Crystal record: ZrWTe4 (Pc)

This crystal was built from ZrWSe4 (Pc; itself made from ZrO2 by substitution) by replacing Se by Te.

VASP relaxed the cell in r2SCAN, with PBE PAW potentials (Zr_sv, Te, W_sv), a 450 eV cutoff, Gaussian smearing of 0.1 eV. That geometry also served for PW91 (GPAW). A copy was also relaxed with PBE (VASP) and the machine-learned potential PET-MAD-S 1.6.

Computing times, on virtual CPUs of a shared server
Method | k-points | One run
r2SCAN (VASP) | 5×5×5 | not given
r2SCAN (GPAW) | 5×5×5 | 3.6 min on 8 CPUs
PBE (VASP) | 5×5×5 | not given
PW91 (GPAW) | 5×5×5 | 2.8 min on 4 CPUs
PET-MAD-S 1.6 | n/a | under 1 s on 1 CPU
One run is the wall time to compute the 12-atom cell from scratch, at fixed geometry with those k-points, plus any analysis of its bands, orbitals and charges, which differs between methods.

The density of states is a broadened average over interpolated bands, and can be 20% or more from the value at the Fermi level itself.

Property | r2SCAN | PBE | PET-MAD-S 1.6 | PW91
Formation energy (eV/atom) | −0.223 | −0.148 | −0.269 | n/a
Volume per atom (Å³) | 28.17 | 28.29 | 27.90 | n/a
Bulk modulus (GPa) | n/a | n/a | 72 | n/a
Density of states within 0.4 eV of E_F (states/eV per atom) | 0.51 | 0.62 | n/a | 0.60

It has no band gap in r2SCAN, and the states at the Fermi level are mainly W d and Te p.

At 0 K, PET-MAD-S 1.6 finds no imaginary vibration in a supercell of 48 atoms.

The crystal is monoclinic (Pc). Its primitive cell in POSCAR format:
ZrWTe4
1.0
6.9252 0 -0.0639
0 6.8272 0
-1.2378 0 7.1623
Te Zr W
8 2 2
Direct
0.082 0.9347 0.8695
0.082 0.0653 0.3695
0.5508 0.0034 0.0116
0.4287 0.5108 0.4773
0.5508 0.9966 0.5116
0.4287 0.4892 0.9773
0.9452 0.4141 0.6477
0.9452 0.5859 0.1477
0.7097 0.6898 0.786
0.7097 0.3102 0.286
0.2836 0.1889 0.7079
0.2836 0.8111 0.2079